Relaxed structures: Ge3Si3N8

One point defect at a time was put into Ge3Si3N8: N vacancy (next to 2 Ge and 1 Si); H interstitial. The perfect cell has 28 atoms. Its lattice was held, and the atoms relaxed.

A neutral H interstitial in Ge3Si3N8 (P-6), 28-atom cell, relaxed in PBE (VASP):
29
Lattice="0 0 -6.0294 3.943 -6.8295 0 -3.943 -6.8295 0" pbc="T T T"
N -1.096 -11.164 -6.003
Ge 1.491 -5.629 -6.013
N 0.056 -4.489 -5.992
Ge 0.32 -2.667 -6.022
Si -0.221 -10.769 -4.522
N 0.066 -9.052 -4.522
Si 1.69 -8.426 -4.522
Si -1.296 -7.956 -4.522
N 1.63 -6.688 -4.522
N -2.638 -4.789 -4.522
N 1.147 -2.011 -4.522
N 0.056 -4.489 -3.052
N -1.096 -11.164 -3.041
N 2.485 -8.888 -3.01
N -1.264 -7.049 -3.012
Ge 1.491 -5.629 -3.031
Ge -1.671 -5.197 -2.989
Ge 0.32 -2.667 -3.022
H 0.352 -12.895 -1.507
N 0.919 -12.013 -1.507
Si -0.366 -10.745 -1.507
N 0.086 -9.077 -1.507
Si 1.705 -8.413 -1.507
Si -1.28 -7.961 -1.507
N 1.634 -6.666 -1.507
N 1.178 -2.058 -1.507
N 2.485 -8.888 -0.004
N -1.264 -7.049 -0.002
Ge -1.671 -5.197 -0.026
